Relaxed structures: Ca2IrPd3Ga4

One point defect at a time was put into Ca2IrPd3Ga4: Ir-on-Pd antisite (4-fold site); Ir interstitial. The perfect cell has 30 atoms. Its lattice was held, and the atoms relaxed.

Ca2IrPd3Ga4 (P-4m2), relaxed in r2SCAN:
{"group": "P-4m2", "cell": {"a": 4.255, "c": 10.263}, "sites": [["Ca", "2g", 0, 0.5, 0.7575], ["Ga", "1c", 0.5, 0.5, 0.5], ["Ga", "1d", 0, 0, 0.5], ["Ga", "2g", 0, 0.5, 0.1257], ["Ir", "1a", 0, 0, 0], ["Pd", "1b", 0.5, 0.5, 0], ["Pd", "2g", 0, 0.5, 0.3669]]}

Ca2IrPd3Ga4 (P-4m2), relaxed in PBEsol:
{"group": "P-4m2", "cell": {"a": 4.211, "c": 10.301}, "sites": [["Ca", "2g", 0, 0.5, 0.7579], ["Ga", "1c", 0.5, 0.5, 0.5], ["Ga", "1d", 0, 0, 0.5], ["Ga", "2g", 0, 0.5, 0.1274], ["Ir", "1a", 0, 0, 0], ["Pd", "1b", 0.5, 0.5, 0], ["Pd", "2g", 0, 0.5, 0.3661]]}

A neutral Ir-on-Pd antisite (4-fold site) in Ca2IrPd3Ga4 (P-4m2), 30-atom cell, relaxed in r2SCAN:
{"group": "C222", "cell": {"a": 6.017, "b": 18.051, "c": 10.263}, "sites": [["Ca", "4k", 0.25, 0.25, 0.7614], ["Ca", "8l", 0.2482, 0.4178, 0.2387], ["Ga", "2c", 0, 0.5, 0.5], ["Ga", "2d", 0, 0, 0.5], ["Ga", "4h", 0, 0.1677, 0.5], ["Ga", "4h", 0, 0.333, 0.5], ["Ga", "4k", 0.25, 0.25, 0.1244], ["Ga", "8l", 0.2467, 0.4181, 0.8746], ["Ir", "2a", 0, 0, 0], ["Ir", "2b", 0, 0.5, 0], ["Ir", "4g", 0, 0.3332, 0], ["Pd", "4g", 0, 0.166, 0], ["Pd", "4k", 0.25, 0.25, 0.3658], ["Pd", "8l", 0.2484, 0.0839, 0.6321]]}

A neutral Ir-on-Pd antisite (4-fold site) in Ca2IrPd3Ga4 (P-4m2), 30-atom cell, relaxed in PBEsol:
{"group": "C222", "cell": {"a": 5.955, "b": 17.864, "c": 10.301}, "sites": [["Ca", "4k", 0.25, 0.25, 0.7617], ["Ca", "8l", 0.2482, 0.4177, 0.2385], ["Ga", "2c", 0, 0.5, 0.5], ["Ga", "2d", 0, 0, 0.5], ["Ga", "4h", 0, 0.1677, 0.5], ["Ga", "4h", 0, 0.333, 0.5], ["Ga", "4k", 0.25, 0.25, 0.126], ["Ga", "8l", 0.2473, 0.418, 0.8727], ["Ir", "2a", 0, 0, 0], ["Ir", "2b", 0, 0.5, 0], ["Ir", "4g", 0, 0.3333, 0], ["Pd", "4g", 0, 0.166, 0], ["Pd", "4k", 0.25, 0.25, 0.3649], ["Pd", "8l", 0.2486, 0.0839, 0.6329]]}

A neutral Ir interstitial in Ca2IrPd3Ga4 (P-4m2), 30-atom cell, relaxed in r2SCAN:
31
Lattice="4.2547 4.2547 0 -8.5095 4.2547 0 0 0 10.2627" pbc="T T T"
Ir 0.021 0.072 0.028
Pd -2.152 2.279 0.022
Pd 2.127 2.141 0.055
Ir -4.276 4.34 0.069
Ga 2.11 4.357 1.21
Ga -2.1 4.385 1.337
Ga -6.415 4.286 1.45
Ca 0.021 2.208 2.539
Ca -3.865 2.264 2.547
Ca -4.712 6.491 2.56
Pd -2.165 6.393 2.739
Pd 2.123 4.386 3.706
Pd -2.045 4.104 4.008
Ir -6.459 4.508 3.98
Ga -0.077 0.129 5.221
Ga -4.292 4.398 5.155
Ga -2.163 6.498 5.221
Ga -2.1 2.054 5.34
Ga 2.089 2.351 5.255
Ga 0.109 4.342 5.25
Pd -4.278 2.253 6.517
Pd 0.004 2.239 6.636
Pd -4.275 6.501 6.569
Ca -6.416 4.352 7.801
Ca -2.113 4.363 7.782
Ca 2.13 4.339 7.916
Ga -4.268 2.264 8.972
Ga -4.257 6.442 9.028
Ga -0.005 2.218 9.069
Ir -0.022 4.381 10.25
Pd -2.124 6.496 10.238

A neutral Ir interstitial in Ca2IrPd3Ga4 (P-4m2), 30-atom cell, relaxed in PBEsol (doubtful: a reported test of magnetic order or of stability may not show what is said of it):
31
Lattice="4.2106 4.2106 0 -8.4212 4.2106 0 0 0 10.3006" pbc="T T T"
Ir 0.019 0.07 0.027
Pd -2.12 2.25 0.022
Pd 2.105 2.124 0.055
Ir -4.229 4.301 0.077
Ga 2.09 4.312 1.243
Ga -2.068 4.33 1.357
Ga -6.352 4.25 1.46
Ca -3.83 2.238 2.534
Ca 0.025 2.181 2.547
Ca -4.679 6.427 2.573
Pd -2.155 6.332 2.748
Pd 2.095 4.356 3.727
Pd -2.01 4.047 3.983
Ir -6.397 4.463 3.986
Ga -4.23 4.344 5.157
Ga -2.135 6.41 5.228
Ga -0.079 0.121 5.25
Ga 2.074 2.335 5.276
Ga 0.093 4.311 5.277
Ga -2.093 2.048 5.371
Pd -4.247 2.243 6.565
Pd -4.222 6.418 6.596
Pd 0.007 2.217 6.657
Ca -6.348 4.304 7.828
Ca -2.088 4.317 7.827
Ca 2.106 4.298 7.945
Ga -4.223 2.245 9.004
Ga -4.213 6.376 9.041
Ga 0.001 2.19 9.077
Ir -0.015 4.332 10.285
Pd -2.105 6.426 10.291
